Relaxed structures: CuGaTe2

Films of CuGaTe2 with (110) faces were cut to different thicknesses. Each has the bulk's composition, and bare surfaces. The in-plane lattice was held at the bulk's, and all atoms relaxed.

The (110) surface of CuGaTe2 (I-42d), 4.2 Å film, relaxed in PBEsol (GPAW):
8
Lattice="7.3267 0.0013 0 -2.4328 6.911 0 0 0 15.2402" pbc="T T F"
Te 3.81 2.297 6.184
Te -0.982 6.061 6.522
Ga 5.724 3.614 7.202
Cu 3.675 0.126 7.403
Cu 2.459 3.581 7.837
Ga 6.94 0.158 8.039
Te 0.235 2.606 8.718
Te 2.594 5.752 9.056

The (110) surface of CuGaTe2 (I-42d), 6.4 Å film, relaxed in PBEsol (GPAW):
12
Lattice="7.3267 0.0013 0 -2.4328 6.911 0 0 0 17.3572" pbc="T T F"
Te 3.719 2.534 6.269
Te -1.185 6.091 6.496
Cu 3.409 0.277 7.295
Ga 5.773 3.626 7.301
Te 2.556 5.722 8.598
Cu 3.067 3.017 8.679
Ga -2.413 6.897 8.679
Te 0.346 2.6 8.76
Ga 3.392 0.263 10.056
Cu 5.765 3.605 10.062
Te -1.245 6.007 10.862
Te 3.74 2.562 11.088

The (110) surface of CuGaTe2 (I-42d), 8.5 Å film, relaxed in PBEsol (GPAW):
16
Lattice="7.3267 0.0013 0 -2.4328 6.911 0 0 0 19.4741" pbc="T T F"
Te 3.632 2.548 6.241
Te -1.19 6.047 6.46
Cu 3.401 0.25 7.126
Ga 5.75 3.559 7.182
Cu 2.719 3.341 8.497
Te 2.505 5.909 8.631
Ga -2.354 6.859 8.671
Te 0.231 2.591 8.807
Te 3.895 2.592 10.667
Te -1.158 5.908 10.843
Ga 1.31 6.859 10.803
Cu -0.944 3.34 10.977
Cu 7.065 0.251 12.348
Ga 2.087 3.559 12.292
Te 2.473 6.047 13.015
Te -0.031 2.548 13.233
